Relaxed structures: Mg2ZnO3

Biaxial strain was applied to Mg2ZnO3 in the (0001) plane. Positive strain is tensile. Indices refer to the conventional cell of the ordered crystal (P-3m1). On the cubic axes of the simpler crystal in which Mg and Zn aren't told apart, (0001) is of the type {111}. The atoms and the rest of the lattice relaxed, so that the only stress is the imposed one.

Mg2ZnO3 (P-3m1), -0.8% biaxial strain in the (0001) plane, relaxed in PBEsol (VASP):
{"group": "P-3m1", "cell": {"a": 2.973, "c": 7.339}, "sites": [["Mg", "2d", "1/3", "2/3", 0.3342], ["O", "1b", 0, 0, 0.5], ["O", "2d", "1/3", "2/3", 0.8277], ["Zn", "1a", 0, 0, 0]]}

Mg2ZnO3 (P-3m1), -1.6% biaxial strain in the (0001) plane, relaxed in PBEsol (VASP):
{"group": "P-3m1", "cell": {"a": 2.949, "c": 7.371}, "sites": [["Mg", "2d", "1/3", "2/3", 0.3344], ["O", "1b", 0, 0, 0.5], ["O", "2d", "1/3", "2/3", 0.8274], ["Zn", "1a", 0, 0, 0]]}

Mg2ZnO3 (P-3m1), -2.4% biaxial strain in the (0001) plane, relaxed in PBEsol (VASP):
{"group": "P-3m1", "cell": {"a": 2.925, "c": 7.402}, "sites": [["Mg", "2d", "1/3", "2/3", 0.3347], ["O", "1b", 0, 0, 0.5], ["O", "2d", "1/3", "2/3", 0.827], ["Zn", "1a", 0, 0, 0]]}

Mg2ZnO3 (P-3m1), -2.4% biaxial strain in the (0001) plane, other dimensions held, relaxed in PBEsol (VASP):
{"group": "P-3m1", "cell": {"a": 2.925, "c": 7.308}, "sites": [["Mg", "2d", "1/3", "2/3", 0.3346], ["O", "1b", 0, 0, 0.5], ["O", "2d", "1/3", "2/3", 0.8271], ["Zn", "1a", 0, 0, 0]]}
